Relaxed structures: CdZn4Se2Te3

Films of CdZn4Se2Te3 with (11-20) faces were cut to different thicknesses. Each has the bulk's composition, and bare surfaces. Indices refer to the conventional cell of the ordered crystal (R3m). The in-plane lattice was held at the bulk's, and all atoms relaxed.

CdZn4Se2Te3 (R3m), relaxed in PBEsol:
{"group": "R3m", "cell": {"a": 4.22, "c": 52.068}, "sites": [["Cd", "3a", 0, 0, 0.3], ["Se", "3a", 0, 0, 0.1523], ["Se", "3a", 0, 0, 0.5459], ["Te", "3a", 0, 0, 0.3532], ["Te", "3a", 0, 0, 0.7544], ["Te", "3a", 0, 0, 0.9428], ["Zn", "3a", 0, 0, 0.1055], ["Zn", "3a", 0, 0, 0.499], ["Zn", "3a", 0, 0, 0.7043], ["Zn", "3a", 0, 0, 0.8926]]}

CdZn4Se2Te3 (R3m), relaxed in r2SCAN:
{"group": "R3m", "cell": {"a": 4.252, "c": 52.483}, "sites": [["Cd", "3a", 0, 0, 0.7001], ["Se", "3a", 0, 0, 0.4542], ["Se", "3a", 0, 0, 0.8478], ["Te", "3a", 0, 0, 0.0573], ["Te", "3a", 0, 0, 0.2455], ["Te", "3a", 0, 0, 0.6467], ["Zn", "3a", 0, 0, 0.1075], ["Zn", "3a", 0, 0, 0.2956], ["Zn", "3a", 0, 0, 0.501], ["Zn", "3a", 0, 0, 0.8944]]}

The (11-20) surface of CdZn4Se2Te3 (R3m), 4.2 Å film, relaxed in HSE06:
20
Lattice="17.7341 -0.0022 0 -1.0291 7.3306 0 0 0 15.1103" pbc="T T F"
Te 2.44 4.081 6.022
Te 16.745 0.821 6.193
Te 12.59 5.151 6.216
Se 9.508 2.32 6.536
Se 5.454 6.961 6.547
Cd 1.481 1.724 7.154
Zn 4.69 4.745 7.161
Zn 14.895 5.881 7.21
Zn 8.699 0.182 7.312
Zn 11.715 2.942 7.291
Zn 8.184 3.847 7.798
Zn 11.2 6.607 7.819
Zn 5.204 1.08 7.949
Zn 15.409 2.216 7.9
Cd 0.966 5.389 7.956
Se 5.968 3.296 8.564
Se 8.994 5.985 8.575
Te 13.104 1.486 8.895
Te 16.231 4.487 8.917
Te 2.955 0.416 9.089

The (11-20) surface of CdZn4Se2Te3 (R3m), 4.2 Å film, relaxed in PBEsol:
20
Lattice="17.5261 0 0 -1.0161 7.2383 0 0 0 15.1103" pbc="T T F"
Te 2.426 4.021 6.016
Te 16.55 0.808 6.196
Te 12.439 5.095 6.218
Se 9.393 2.297 6.52
Se 5.392 6.87 6.531
Cd 1.465 1.701 7.18
Zn 4.639 4.68 7.173
Zn 14.716 5.81 7.226
Zn 8.595 0.185 7.32
Zn 11.571 2.914 7.299
Zn 8.087 3.804 7.79
Zn 11.063 6.534 7.812
Zn 5.147 1.061 7.937
Zn 15.224 2.191 7.884
Cd 0.957 5.32 7.93
Se 5.9 3.251 8.579
Se 8.885 5.916 8.59
Te 12.947 1.476 8.892
Te 16.042 4.427 8.914
Te 2.934 0.402 9.094

The (11-20) surface of CdZn4Se2Te3 (R3m), 4.2 Å film, relaxed in r2SCAN:
20
Lattice="17.6659 0.0008 0 -1.0239 7.2937 0 0 0 15.1103" pbc="T T F"
Te 2.446 4.066 6.005
Te 16.68 0.808 6.2
Te 12.541 5.119 6.221
Se 9.473 2.308 6.547
Se 5.435 6.934 6.558
Cd 1.477 1.725 7.172
Zn 4.671 4.73 7.162
Zn 14.833 5.845 7.218
Zn 8.661 0.187 7.323
Zn 11.666 2.928 7.302
Zn 8.149 3.834 7.787
Zn 11.155 6.575 7.809
Zn 5.183 1.083 7.949
Zn 15.345 2.199 7.892
Cd 0.965 5.371 7.938
Se 5.947 3.287 8.552
Se 8.961 5.955 8.563
Te 13.053 1.472 8.889
Te 16.168 4.455 8.911
Te 2.958 0.419 9.105

The (11-20) surface of CdZn4Se2Te3 (R3m), 6.3 Å film, relaxed in HSE06:
30
Lattice="17.7341 -0.0022 0 -1.0291 7.3306 0 0 0 17.2205" pbc="T T F"
Te 2.417 4.191 6.067
Te 16.526 1.042 6.237
Te 12.351 5.407 6.273
Se 9.31 2.468 6.523
Se 5.447 6.964 6.523
Cd 1.448 1.68 6.69
Zn 11.607 3.022 6.936
Zn 14.815 5.954 6.891
Zn 4.801 4.674 6.985
Zn 8.748 0.185 7.061
Te 2.962 0.365 8.61
Zn 5.613 0.665 8.61
Te 13.028 1.614 8.61
Zn 15.71 1.945 8.61
Se 5.957 3.237 8.61
Zn 8.447 3.521 8.61
Te 16.235 4.578 8.61
Cd 1.378 4.942 8.61
Se 8.94 6.052 8.61
Zn 11.435 6.332 8.61
Zn 8.748 0.185 10.16
Zn 4.801 4.674 10.236
Zn 11.607 3.022 10.284
Zn 14.815 5.954 10.329
Cd 1.448 1.68 10.531
Se 9.31 2.468 10.698
Se 5.447 6.964 10.697
Te 12.351 5.407 10.947
Te 16.526 1.042 10.984
Te 2.417 4.191 11.154

The (11-20) surface of CdZn4Se2Te3 (R3m), 6.3 Å film, relaxed in PBEsol:
30
Lattice="17.5261 0 0 -1.0161 7.2383 0 0 0 17.2205" pbc="T T F"
Te 2.393 4.151 6.075
Te 16.318 1.034 6.253
Te 12.207 5.345 6.29
Se 9.19 2.448 6.531
Se 5.379 6.882 6.531
Cd 1.418 1.675 6.747
Zn 14.639 5.884 6.946
Zn 11.46 2.996 6.991
Zn 4.736 4.62 7.035
Zn 8.636 0.195 7.116
Te 2.947 0.347 8.61
Zn 5.566 0.652 8.61
Te 12.883 1.581 8.61
Zn 15.529 1.901 8.61
Se 5.9 3.181 8.61
Zn 8.362 3.475 8.61
Te 16.063 4.5 8.61
Cd 1.383 4.85 8.61
Se 8.85 5.963 8.61
Zn 11.317 6.236 8.61
Zn 8.636 0.195 10.104
Zn 11.46 2.996 10.229
Zn 4.736 4.62 10.185
Zn 14.639 5.884 10.275
Cd 1.418 1.675 10.474
Se 9.19 2.448 10.69
Se 5.379 6.882 10.69
Te 12.207 5.345 10.93
Te 16.318 1.034 10.968
Te 2.393 4.151 11.146

The (11-20) surface of CdZn4Se2Te3 (R3m), 6.3 Å film, relaxed in r2SCAN:
30
Lattice="17.6659 0.0008 0 -1.0239 7.2937 0 0 0 17.2205" pbc="T T F"
Te 2.426 4.176 6.057
Te 16.448 1.035 6.244
Te 12.302 5.375 6.281
Se 9.272 2.458 6.533
Se 5.435 6.933 6.534
Cd 1.434 1.679 6.71
Zn 14.747 5.928 6.921
Zn 11.551 3.013 6.969
Zn 4.782 4.66 7.011
Zn 8.711 0.194 7.095
Te 2.968 0.362 8.61
Zn 5.603 0.667 8.61
Te 12.976 1.6 8.61
Zn 15.644 1.931 8.61
Se 5.942 3.221 8.61
Zn 8.418 3.507 8.61
Te 16.177 4.55 8.61
Cd 1.396 4.897 8.61
Se 8.912 6.017 8.61
Zn 11.395 6.292 8.61
Zn 8.711 0.194 10.126
Zn 4.782 4.66 10.209
Zn 11.551 3.013 10.252
Zn 14.747 5.928 10.299
Cd 1.434 1.679 10.511
Se 9.272 2.458 10.687
Se 5.435 6.933 10.687
Te 12.302 5.375 10.939
Te 16.448 1.035 10.977
Te 2.426 4.176 11.163

The (11-20) surface of CdZn4Se2Te3 (R3m), 8.4 Å film, relaxed in HSE06:
40
Lattice="17.7341 -0.0022 0 -1.0291 7.3306 0 0 0 19.3308" pbc="T T F"
Te 2.504 4.153 5.892
Te 16.527 1.052 6.145
Te 12.315 5.406 6.188
Se 9.312 2.457 6.56
Se 5.44 6.969 6.579
Cd 1.422 1.747 6.736
Zn 14.737 6.013 6.926
Zn 11.587 3.067 7.034
Zn 4.768 4.69 7.085
Zn 8.707 0.214 7.226
Cd 1.235 5.049 8.224
Zn 15.65 2.027 8.426
Zn 11.366 6.396 8.442
Zn 5.533 0.745 8.545
Zn 8.418 3.58 8.541
Te 16.167 4.638 8.615
Te 2.895 0.411 8.662
Te 13.002 1.648 8.675
Se 5.943 3.274 8.687
Se 8.903 6.08 8.717
Se 9.418 2.415 10.614
Se 5.429 6.939 10.644
Te 16.681 0.973 10.715
Te 2.381 4.077 10.669
Te 12.488 5.313 10.656
Zn 5.018 4.41 10.786
Zn 7.903 7.245 10.789
Zn 11.881 2.731 10.889
Zn 15.135 5.693 10.905
Cd 1.75 1.384 11.107
Zn 8.193 3.879 12.104
Zn 5.282 1.025 12.246
Zn 11.073 6.733 12.297
Zn 15.251 2.348 12.405
Cd 0.907 5.413 12.595
Se 5.955 3.303 12.752
Se 8.797 6.123 12.771
Te 12.829 1.741 13.143
Te 16.013 4.717 13.186
Te 3.018 0.488 13.439

The (11-20) surface of CdZn4Se2Te3 (R3m), 8.4 Å film, relaxed in PBEsol:
40
Lattice="17.5261 0 0 -1.0161 7.2383 0 0 0 19.3308" pbc="T T F"
Te 2.491 4.1 5.901
Te 16.322 1.049 6.177
Te 12.166 5.347 6.215
Se 9.196 2.435 6.584
Se 5.368 6.887 6.604
Cd 1.391 1.748 6.814
Zn 14.553 5.952 6.985
Zn 11.443 3.045 7.096
Zn 4.703 4.635 7.137
Zn 8.592 0.224 7.286
Cd 1.229 4.966 8.217
Zn 15.471 1.994 8.448
Zn 11.242 6.308 8.458
Zn 5.476 0.731 8.571
Zn 8.331 3.531 8.567
Te 15.982 4.575 8.632
Te 2.869 0.395 8.692
Te 12.856 1.622 8.696
Se 5.882 3.224 8.702
Se 8.807 5.997 8.732
Se 9.315 2.378 10.599
Te 2.361 4.014 10.639
Te 12.348 5.241 10.635
Se 5.374 6.843 10.629
Te 16.49 0.955 10.699
Zn 4.968 4.35 10.76
Zn 7.823 7.15 10.763
Zn 11.75 2.689 10.873
Zn 14.963 5.613 10.883
Cd 1.737 1.347 11.114
Zn 8.084 3.843 12.045
Zn 5.211 1.015 12.194
Zn 10.935 6.664 12.235
Zn 15.061 2.333 12.346
Cd 0.883 5.367 12.517
Se 5.876 3.268 12.727
Se 8.688 6.054 12.747
Te 12.674 1.728 13.116
Te 15.814 4.668 13.154
Te 3 0.481 13.43

The (11-20) surface of CdZn4Se2Te3 (R3m), 8.4 Å film, relaxed in r2SCAN:
40
Lattice="17.6659 0.0008 0 -1.0239 7.2937 0 0 0 19.3308" pbc="T T F"
Te 2.521 4.132 5.878
Te 16.448 1.048 6.16
Te 12.26 5.379 6.202
Se 9.275 2.447 6.58
Se 5.425 6.939 6.601
Cd 1.406 1.752 6.764
Zn 14.665 5.99 6.954
Zn 11.533 3.062 7.066
Zn 4.75 4.674 7.107
Zn 8.668 0.223 7.261
Cd 1.242 5.011 8.21
Zn 15.586 2.014 8.439
Zn 11.324 6.358 8.454
Zn 5.521 0.744 8.562
Zn 8.391 3.562 8.557
Te 16.103 4.614 8.615
Te 2.896 0.408 8.671
Te 12.95 1.636 8.678
Se 5.929 3.259 8.688
Se 8.872 6.047 8.72
Se 9.384 2.4 10.611
Se 5.417 6.906 10.643
Te 16.615 0.967 10.715
Te 2.385 4.055 10.66
Te 12.438 5.283 10.653
Zn 5.009 4.391 10.769
Zn 7.879 7.208 10.774
Zn 11.836 2.711 10.877
Zn 15.074 5.661 10.892
Cd 1.754 1.364 11.121
Zn 8.156 3.87 12.07
Zn 5.262 1.027 12.224
Zn 11.021 6.708 12.265
Zn 15.177 2.343 12.377
Cd 0.894 5.399 12.566
Se 5.937 3.292 12.73
Se 8.763 6.094 12.751
Te 12.772 1.732 13.128
Te 15.936 4.695 13.17
Te 3.033 0.485 13.452
